Relaxed structures: CuAl3

In CuAl3, every Cu atom was replaced by Ti or Ag. Each began in the structure of CuAl3, and the atoms and the lattice relaxed within its symmetry.

CuAl3 (Cmmm), relaxed in PBEsol (VASP):
{"group": "Cmmm", "cell": {"a": 5.448, "b": 7.774, "c": 2.783}, "sites": [["Al", "2c", 0, 0.5, 0.5], ["Al", "4e", 0.25, 0.25, 0], ["Cu", "2d", 0, 0, 0.5]]}

CuAl3 (Cmmm), relaxed in LDA (CP2K):
{"group": "Cmmm", "cell": {"a": 5.384, "b": 7.676, "c": 2.749}, "sites": [["Al", "2c", 0, 0.5, 0.5], ["Al", "4e", 0.25, 0.25, 0], ["Cu", "2d", 0, 0, 0.5]]}

TiAl3 (Cmmm), relaxed in PBEsol (VASP):
{"group": "Cmmm", "cell": {"a": 5.462, "b": 8.198, "c": 2.842}, "sites": [["Al", "2c", 0, 0.5, 0.5], ["Al", "4e", 0.25, 0.25, 0], ["Ti", "2d", 0, 0, 0.5]]}

TiAl3 (Cmmm), relaxed in PBE (Quantum ESPRESSO):
{"group": "Cmmm", "cell": {"a": 5.497, "b": 8.261, "c": 2.866}, "sites": [["Al", "2c", 0, 0.5, 0.5], ["Al", "4e", 0.25, 0.25, 0], ["Ti", "2d", 0, 0, 0.5]]}

TiAl3 (Cmmm), relaxed in LDA (CP2K):
{"group": "Cmmm", "cell": {"a": 5.389, "b": 8.109, "c": 2.807}, "sites": [["Al", "2c", 0, 0.5, 0.5], ["Al", "4e", 0.25, 0.25, 0], ["Ti", "2d", 0, 0, 0.5]]}

AgAl3 (Cmmm), relaxed in PBEsol (VASP):
{"group": "Cmmm", "cell": {"a": 5.654, "b": 8.06, "c": 2.859}, "sites": [["Ag", "2d", 0, 0, 0.5], ["Al", "2c", 0, 0.5, 0.5], ["Al", "4e", 0.25, 0.25, 0]]}

AgAl3 (Cmmm), relaxed in LDA (CP2K):
{"group": "Cmmm", "cell": {"a": 5.611, "b": 7.971, "c": 2.83}, "sites": [["Ag", "2d", 0, 0, 0.5], ["Al", "2c", 0, 0.5, 0.5], ["Al", "4e", 0.25, 0.25, 0]]}

AgAl3 (Cmmm), held on the lattice of CuAl3, relaxed in PBEsol (VASP):
{"group": "Cmmm", "cell": {"a": 5.448, "b": 7.775, "c": 2.783}, "sites": [["Ag", "2d", 0, 0, 0.5], ["Al", "2c", 0, 0.5, 0.5], ["Al", "4e", 0.25, 0.25, 0]]}

AgAl3 (Cmmm), held on the lattice of CuAl3, relaxed in LDA (CP2K):
{"group": "Cmmm", "cell": {"a": 5.384, "b": 7.676, "c": 2.749}, "sites": [["Ag", "2d", 0, 0, 0.5], ["Al", "2c", 0, 0.5, 0.5], ["Al", "4e", 0.25, 0.25, 0]]}
